Relaxed structures: LiAgF2

A uniaxial stress strained LiAgF2 along [1-100]. Positive strain is tensile. Indices refer to the conventional cell of the ordered crystal (R-3m). The atoms and the rest of the lattice relaxed, so that the only stress is the imposed one.

LiAgF2 (R-3m), -1% uniaxial strain along [1-100], relaxed in PBE:
{"group": "C2/m", "cell": {"a": 5.218, "b": 3.054, "c": 6.54, "beta": 105.49}, "sites": [["Ag", "2a", 0, 0, 0], ["F", "4i", 0.1102, 0, 0.3298], ["Li", "2d", 0, 0.5, 0.5]]}

LiAgF2 (R-3m), -2% uniaxial strain along [1-100], relaxed in PBE:
{"group": "C2/m", "cell": {"a": 5.165, "b": 3.066, "c": 6.542, "beta": 105.38}, "sites": [["Ag", "2a", 0, 0, 0], ["F", "4i", 0.1102, 0, 0.3296], ["Li", "2d", 0, 0.5, 0.5]]}

LiAgF2 (R-3m), -3% uniaxial strain along [1-100], relaxed in PBE:
{"group": "C2/m", "cell": {"a": 5.112, "b": 3.08, "c": 6.543, "beta": 105.25}, "sites": [["Ag", "2a", 0, 0, 0], ["F", "4i", 0.1101, 0, 0.3294], ["Li", "2d", 0, 0.5, 0.5]]}

LiAgF2 (R-3m), -3% uniaxial strain along [1-100], other dimensions held, relaxed in PBE:
{"group": "C2/m", "cell": {"a": 5.112, "b": 3.043, "c": 6.525, "beta": 105.14}, "sites": [["Ag", "2a", 0, 0, 0], ["F", "4i", 0.1103, 0, 0.3297], ["Li", "2d", 0, 0.5, 0.5]]}
